Relaxed structures: Ba3Pb3Nb4S16

In Ba3Pb3Nb4S16, every Ba atom was replaced by Ca or Sr. Each began in the structure of Ba3Pb3Nb4S16, and the atoms and the lattice relaxed within its symmetry.

Sr3Pb3Nb4S16 (C2/m), held on the lattice of Ba3Pb3Nb4S16, relaxed in PBEsol (VASP):
{"group": "C2/m", "cell": {"a": 17.729, "b": 6.81, "c": 12.324, "beta": 107.82}, "sites": [["Nb", "4i", 0.097, 0, 0.7055], ["Nb", "4i", 0.1045, 0.5, 0.2307], ["Pb", "2a", 0, 0, 0], ["Pb", "4i", 0.1843, 0.5, 0.8432], ["S", "4i", 0.023, 0.5, 0.7709], ["S", "4i", 0.0343, 0, 0.3836], ["S", "4i", 0.1321, 0, 0.8969], ["S", "4i", 0.1781, 0.5, 0.4158], ["S", "8j", 0.1361, 0.233, 0.1436], ["S", "8j", 0.156, 0.2659, 0.6498], ["Sr", "2d", 0, 0.5, 0.5], ["Sr", "4i", 0.1925, 0, 0.364]]}
